Relaxed structures: Cu4GaTe5

One point defect at a time was put into Cu4GaTe5: Ga-on-Cu antisite (site 1 of 4); Te vacancy (site 3 of 5). The perfect cell has 30 atoms. Its lattice was held, and the atoms relaxed.

Cu4GaTe5 (Cm), relaxed in r2SCAN:
{"group": "Cm", "cell": {"a": 7.246, "b": 4.183, "c": 17.249, "beta": 98.05}, "sites": [["Cu", "2a", 0.0001, 0, 0.0001], ["Cu", "2a", 0.1946, 0, 0.5838], ["Cu", "2a", 0.2966, 0.5, 0.3896], ["Cu", "2a", 0.398, 0, 0.1935], ["Ga", "2a", 0.0921, 0.5, 0.7765], ["Te", "2a", 0.0419, 0.5, 0.626], ["Te", "2a", 0.1452, 0, 0.4353], ["Te", "2a", 0.2472, 0.5, 0.2412], ["Te", "2a", 0.3486, 0, 0.0458], ["Te", "2a", 0.4489, 0.5, 0.8474]]}

Cu4GaTe5 (Cm), relaxed in PBEsol:
{"group": "Cm", "cell": {"a": 7.188, "b": 4.15, "c": 17.071, "beta": 98.07}, "sites": [["Cu", "2a", 0.1018, 0.5, 0.806], ["Cu", "2a", 0.2034, 0, 0.6103], ["Cu", "2a", 0.3055, 0.5, 0.4163], ["Cu", "2a", 0.4999, 0.5, 0.9998], ["Ga", "2a", 0.4079, 0, 0.2234], ["Te", "2a", 0.0507, 0, 0.1511], ["Te", "2a", 0.1513, 0.5, 0.9538], ["Te", "2a", 0.2528, 0, 0.759], ["Te", "2a", 0.355, 0.5, 0.5653], ["Te", "2a", 0.4586, 0, 0.3757]]}

A neutral Ga-on-Cu antisite (site 1 of 4) in Cu4GaTe5 (Cm), 30-atom cell, relaxed in r2SCAN:
30
Lattice="-6.2751 3.6229 0 6.2751 3.6229 0 -2.0917 -1.2076 -17.0796" pbc="T T T"
Cu -4.181 2.417 -16.979
Cu 0.003 2.417 -16.979
Te -4.184 2.415 -14.43
Te -0.001 2.414 -14.43
Te 4.183 2.415 -14.426
Ga -2.093 1.228 -13.224
Ga 2.074 1.197 -13.225
Ga 0.017 4.82 -13.224
Te -2.092 1.199 -10.669
Te 2.094 1.209 -10.669
Te -0.007 4.835 -10.669
Cu 0.005 0.003 -9.97
Cu -2.093 3.615 -9.979
Cu 2.084 3.626 -9.979
Te 0 0 -7.442
Te -2.092 3.621 -7.447
Te 2.09 3.623 -7.447
Cu -4.182 2.414 -6.674
Cu 0 2.417 -6.674
Cu 4.181 2.414 -6.676
Te -4.192 2.42 -4.14
Te 0 2.406 -4.14
Te 4.192 2.42 -4.141
Cu -2.102 1.214 -3.338
Cu 2.103 1.214 -3.338
Cu 0 4.819 -3.338
Te -2.182 1.262 -0.792
Te 2.186 1.262 -0.792
Te 0.002 4.725 -0.792
Ga 0.002 0.001 -0.23

A neutral Ga-on-Cu antisite (site 1 of 4) in Cu4GaTe5 (Cm), 30-atom cell, relaxed in PBEsol:
30
Lattice="-6.2253 3.5942 0 6.2253 3.5942 0 -2.0751 -1.1981 -16.902" pbc="T T T"
Cu -4.147 2.398 -16.806
Cu 0.003 2.398 -16.806
Te -4.152 2.396 -14.296
Te -0.001 2.395 -14.296
Te 4.149 2.396 -14.296
Ga -2.077 1.217 -13.082
Ga 2.058 1.188 -13.082
Ga 0.015 4.782 -13.082
Te -2.075 1.188 -10.524
Te 2.079 1.2 -10.524
Te -0.009 4.797 -10.524
Cu 0.007 0.004 -9.863
Cu -2.077 3.584 -9.873
Cu 2.066 3.598 -9.873
Te 0 0 -7.351
Te -2.076 3.592 -7.358
Te 2.073 3.594 -7.358
Cu -4.149 2.395 -6.608
Cu -0.001 2.398 -6.608
Cu 4.147 2.394 -6.611
Te -4.156 2.4 -4.097
Te 0 2.389 -4.097
Te 4.157 2.4 -4.099
Cu -2.08 1.202 -3.314
Cu 2.083 1.202 -3.314
Cu 0 4.786 -3.314
Te -2.18 1.262 -0.802
Te 2.186 1.262 -0.802
Te 0.003 4.669 -0.802
Ga 0.003 0.002 -0.228

A neutral Te vacancy (site 3 of 5) in Cu4GaTe5 (Cm), 30-atom cell, relaxed in r2SCAN:
29
Lattice="-6.2751 3.6229 0 6.2751 3.6229 0 -2.0917 -1.2076 -17.0796" pbc="T T T"
Cu -4.194 2.418 -17.064
Cu 0.007 2.419 -17.067
Cu -2.094 6.028 -17.064
Te -4.044 2.337 -14.514
Te -0.138 2.336 -14.515
Te 4.185 2.575 -14.514
Ga 2.092 1.208 -13.705
Ga 0.001 4.831 -13.705
Te 2.096 1.21 -11.045
Te 0.004 4.833 -11.045
Cu -6.16 3.56 -10.072
Cu 1.985 3.561 -10.074
Cu -2.089 3.754 -10.072
Ga -2.086 1.211 -9.892
Te -0.04 0.024 -7.558
Te -2.092 3.576 -7.558
Te 2.133 3.647 -7.56
Cu -4.225 2.438 -6.752
Cu 0.041 2.439 -6.753
Cu -2.093 5.99 -6.752
Te -4.186 2.414 -4.205
Te -0.003 2.414 -4.2
Te 4.181 2.413 -4.205
Cu -2.096 1.205 -3.398
Cu -4.186 4.828 -3.394
Cu -0.004 4.83 -3.394
Te -2.091 1.208 -0.867
Te 2.089 1.207 -0.864
Te -0.002 4.828 -0.864

A neutral Te vacancy (site 3 of 5) in Cu4GaTe5 (Cm), 30-atom cell, relaxed in PBEsol:
29
Lattice="-6.2253 3.5942 0 6.2253 3.5942 0 -2.0751 -1.1981 -16.902" pbc="T T T"
Cu -4.157 2.401 -16.887
Cu 0.011 2.402 -16.893
Cu -2.074 5.982 -16.887
Te -3.959 2.296 -14.37
Te -0.176 2.294 -14.376
Te 4.159 2.612 -14.37
Ga 2.082 1.203 -13.582
Ga 0.008 4.796 -13.582
Te 2.081 1.202 -10.922
Te 0.006 4.795 -10.922
Cu -6.108 3.531 -9.971
Cu 1.968 3.532 -9.969
Cu -2.071 3.728 -9.971
Ga -2.066 1.204 -9.748
Te -0.043 0.016 -7.469
Te -2.083 3.549 -7.469
Te 2.106 3.612 -7.468
Cu -4.195 2.413 -6.683
Cu 0.029 2.413 -6.688
Cu -2.083 5.943 -6.683
Te -4.157 2.393 -4.157
Te -0.008 2.392 -4.158
Te -2.081 5.986 -4.157
Cu -2.083 1.193 -3.368
Cu 2.067 1.195 -3.364
Cu -0.007 4.787 -3.364
Te -2.071 1.2 -0.857
Te -4.148 4.792 -0.855
Te 0.001 4.795 -0.855
